Computed properties of Na4BaP2 (R-3m)

Na4BaP2 was built from Na4BaAs2 (R-3m) by replacing As by P.

We optimised the atoms and lattice with plane-wave HSE06 in our DFT code, keeping the symmetry. For comparison we relaxed it with r2SCAN (our DFT code), the machine-learned potential PET-MAD-S 1.6 and the hybrid B3PW91 (VASP).

Computing times, on virtual CPUs of a shared AMD EPYC server
Method | k-points | One run
HSE06 (our DFT code) | 6×6×6 | 36 s on 4 CPUs
r2SCAN (our DFT code) | 6×6×6 | 44 s on 1 CPU
r2SCAN (our DFT code, second run) | 6×6×6 | 24 s on 1 CPU
B3PW91 (VASP) | 3×3×3 | not given
G0W0@PBEsol (VASP) | 3×3×3 | not given
evGW@r2SCAN (VASP) | 3×3×3 | not given
PET-MAD-S 1.6 | n/a | under 1 s on 1 CPU
One run is the wall time to compute the 7-atom cell from scratch, at fixed geometry with those k-points, plus any analysis of its bands, orbitals and charges, which differs between methods. Semilocal runs correct the energies, forces and stresses of B3PW91 (VASP) for a coarse k-mesh, and a single run's time leaves them out.

The formation energy's elemental references include orthorhombic P. B3PW91 is Becke's global hybrid of three parameters, with PW91 correlation.

Band gap (eV): HSE06 gives 1.56, r2SCAN gives 1.44, B3PW91 gives 1.88
Formation energy (eV/atom): HSE06 gives −0.590, r2SCAN gives −0.669, PET-MAD-S 1.6 gives −0.682
Volume per atom (Å³): HSE06 gives 25.27, r2SCAN gives 25.32, PET-MAD-S 1.6 gives 25.25, B3PW91 gives 25.58
Bulk modulus (GPa): PET-MAD-S 1.6 gives 31
Harmonic-mean electron mass (m_e): r2SCAN gives 0.178
Harmonic-mean hole mass (m_e): r2SCAN gives 0.79

In HSE06 the gap is nearly direct. evGW@r2SCAN tends to overestimate gaps. The self-consistent evGW@r2SCAN in the program VASP gives a band gap of 2.03 eV. All-electron WC in the program FLEUR disagrees on the band gap, giving 0.88 eV. PBEsol in our DFT code disagrees on the band gap, giving 0.91 eV.

At 0 K, HSE06 finds no imaginary vibration at the zone centre.

The crystal is trigonal (R-3m). Its primitive cell in POSCAR format:
Na4BaP2
1.0
-4.8812 0 0
2.4406 -4.2273 0
2.4406 1.4091 8.5729
Na P Ba
4 2 1
Direct
0.2773 0.1386 0.4159
0.7227 0.8614 0.5841
0.8392 0.4196 0.2588
0.1608 0.5804 0.7412
0.5058 0.2529 0.7587
0.4942 0.7471 0.2413
0 0 0